Crystal record: Co3Ga2Al (P4/mmm)

The starting structure is a calculated one from the Open Quantum Materials Database.

PBEsol: plane-wave DFT, gave the structure
HSE06: hybrid DFT, relaxed for itself
PET-OMat-S: machine-learned potential, relaxed for itself
r2SCAN: meta-GGA DFT, relaxed for itself

Computing times, on virtual CPUs of a shared AMD EPYC server
Method | k-points | One run
PBEsol | 13×13×5 | 23 s on 1 CPU
r2SCAN | 13×13×5 | 20 s on 1 CPU
HSE06 | 11×11×4 | 36 s on 4 CPUs
PET-OMat-S | n/a | under 1 s on 1 CPU
One run is the wall time to compute the 6-atom cell from scratch, at fixed geometry with those k-points, plus any analysis of its bands, orbitals and charges, which differs between methods.

The properties listed below are for a state with no moment on Co. HSE06 tends to make a metal's bands too wide and its moments too large, so a GGA is often nearer to measurement. The density of states is a broadened average over interpolated bands, and can be 20% or more from the value at the Fermi level itself.

The crystal is tetragonal (P4/mmm). Its primitive cell in POSCAR format:
Co3Ga2Al
1.0
2.8369 0 0
0 2.8369 0
0 0 8.4839
Al Co Ga
1 3 2
Direct
0.5 0.5 0.5
0 0 0
0 0 0.3332
0 0 0.6668
0.5 0.5 0.1679
0.5 0.5 0.8321

At 0 K, PBEsol finds no imaginary vibration at the zone centre.

Property | Method and value
Formation energy (eV/atom) | PBEsol gives −0.431, HSE06 gives −0.199, PET-OMat-S gives −0.382, r2SCAN gives −0.301
Volume per atom (Å³) | PBEsol gives 11.38, HSE06 gives 11.32, PET-OMat-S gives 11.84, r2SCAN gives 11.42
Bulk modulus (GPa) | PBEsol gives 199, HSE06 gives 205, PET-OMat-S gives 172, r2SCAN gives 202
Density of states at E_F (states/eV per atom) | PBEsol gives 0.63, HSE06 gives 0.25, r2SCAN gives 0.54
Shear modulus (GPa) | PBEsol gives 92, HSE06 gives 121, PET-OMat-S gives 72, r2SCAN gives 107
Debye temperature from elasticity (K) | PBEsol gives 491, HSE06 gives 560, PET-OMat-S gives 437, r2SCAN gives 527
Highest phonon at Γ (cm⁻¹) | PBEsol gives 370, HSE06 gives 395, PET-OMat-S gives 348, r2SCAN gives 381

It has no band gap in PBEsol, and the states at the Fermi level are mainly Co d. It has none in HSE06 either.